Hexagonal Zr3In from first principles

Zr3In was modelled from Ti3In (P63/mmc) by replacing Ti by Zr.

r2SCAN: meta-GGA DFT (our DFT code), gave the structure
HSE06: hybrid DFT (our DFT code), relaxed for itself
PBEsol: plane-wave DFT (our DFT code), relaxed for itself
PET-OMAD-S: machine-learned potential, relaxed for itself

Computing times, on virtual CPUs of a shared AMD EPYC server
Method | k-points | One run
r2SCAN (our DFT code) | 8×8×8 | 50 s on 1 CPU
r2SCAN (VASP) | 8×8×8 | not given
PBEsol (our DFT code) | 8×8×8 | 27 s on 1 CPU
r2SCAN+SOC (our DFT code) | 8×8×8 | 66 s on 2 CPUs
OFR2 (VASP) | 8×8×8 | not given
HSE06 (our DFT code) | 7×7×7 | 48 s on 8 CPUs
HSE12s (our DFT code) | 7×7×7 | 61 s on 8 CPUs
PET-OMAD-S | n/a | under 1 s on 1 CPU
One run is the wall time to compute the 8-atom cell from scratch, at fixed geometry with those k-points, plus any analysis of its bands, orbitals and charges, which differs between methods.

HSE06 tends to make a metal's bands too wide and its moments too large, so a GGA is often nearer to measurement. The density of states is a broadened average over interpolated bands, and can be 20% or more from the value at the Fermi level itself.

data_Zr3In
_symmetry_space_group_name_H-M 'P63/mmc'
_symmetry_Int_Tables_number 194
_cell_length_a 6.314
_cell_length_b 6.314
_cell_length_c 5.203
_cell_angle_alpha 90
_cell_angle_beta 90
_cell_angle_gamma 120
loop_
_atom_site_label
_atom_site_fract_x
_atom_site_fract_y
_atom_site_fract_z
Zr1 0.169 0.3381 0.25
In1 0.6667 0.3333 0.25

Property | r2SCAN | HSE06 | PBEsol | PET-OMAD-S
Formation energy (eV/atom) | −0.284 | −0.259 | −0.268 | −0.267
Volume per atom (Å³) | 22.46 | 22.41 | 21.63 | 21.58
Bulk modulus (GPa) | n/a | 102 | 105 | 99
Density of states at E_F (states/eV per atom) | 0.89 | 0.59 | 0.96 | n/a
Shear modulus (GPa) | n/a | 49 | 43 | 42
Debye temperature from elasticity (K) | n/a | 309 | 288 | 283
Highest phonon at Γ (cm⁻¹) | 204 | 208 | 202 | 193

It has no band gap in r2SCAN, and the states at the Fermi level are mainly Zr d. It has none in HSE06 or HSE12s either.

At 0 K, r2SCAN finds no imaginary vibration at the zone centre.